Computed properties of YNiGa2 (R-3m)

This crystal was modelled from YNiSi2 (R-3m) by replacing Si by Ga.

We optimised the atoms and lattice with plane-wave r2SCAN, keeping the symmetry. For comparison we relaxed it with the hybrid HSE06.

Computing times, on virtual CPUs of a shared Intel Xeon server
Method | k-points | One run
r2SCAN | 11×11×11 | 1.9 min on 1 CPU
r2SCAN+rVV10 | 11×11×11 | 64 s on 1 CPU
HSE06 | 9×9×9 | 74 s on 6 CPUs
HSE12 | 9×9×9 | 86 s on 6 CPUs
PBEsol+DMFT (w2dynamics) | 12×12×12 | not given
One run is the wall time to compute the 4-atom cell from scratch, at fixed geometry with those k-points, plus any analysis of its bands, orbitals and charges, which differs between methods. DMFT's k-points and times are for primitive cells, which can have fewer atoms, and one run covers its bands and all the iterations of its loop.

The properties listed below are for a state with no moment on Ni. The plasma energy is the unscreened one, from the bands' slopes on the Fermi surface, which was sampled on a fine grid of its own, and not on the k-mesh. It is not the plasmon's energy, which is shifted by transitions between bands. Among metals that have been measured, Drude fits to optical data mostly come within 10% of such values for simple and noble metals. They are up to about 40% lower for transition metals and their compounds, and lower still for strongly correlated ones. The mean over directions is a root mean square, and can be far from the value in any one direction: here the values in the basal plane and along c differ by a factor of up to 1.9. The resistivity is only the part that phonons cause in a perfect, ordered crystal, by the Boltzmann equation with harmonic phonons and no thermal expansion. In tests, half of 74 compounds measured 1.1 to 2 times r2SCAN's value, or 1.2 to 2.1 times PBEsol's, in part from their defects. A quarter measured more, carbides often several times as much, and a few about a third less than was computed. The mean over directions is the inverse of the mean conductivity, and is near a polycrystal's value. HSE06 tends to make a metal's bands too wide and its moments too large, so a GGA is often nearer to measurement.

{"space_group": "R-3m (No. 166, hexagonal axes)", "abc_angstrom": [4.046, 4.046, 15.208], "angles": [90, 90, 120], "sites": [["Ga", "6c", 0, 0, 0.2108], ["Ni", "3b", 0, 0, 0.5], ["Y", "3a", 0, 0, 0]]}

Formation energy (eV/atom): r2SCAN gives −0.635, HSE06 gives −0.637
Volume per atom (Å³): r2SCAN gives 17.96, HSE06 gives 18.15
Resistivity from phonons at 300 K (mean over directions), in μΩ cm: r2SCAN gives 24.7
Drude plasma energy (mean over directions), in eV: r2SCAN gives 4.67

It has no band gap in r2SCAN, and the states at the Fermi level are mainly Ga p, Ni d and Y d. It has none in HSE06 or HSE12 either. Dynamical mean-field theory (PBEsol+DMFT in w2dynamics; U = 8.5 eV and J = 0.93 eV on Ni d) describes the paramagnet at 600 K. Such results depend on U and J. The paramagnet is a Fermi liquid. It has a mass enhancement of 1.1 and no large unscreened d moment.

At 0 K, r2SCAN finds no imaginary vibration in a supercell of 256 atoms.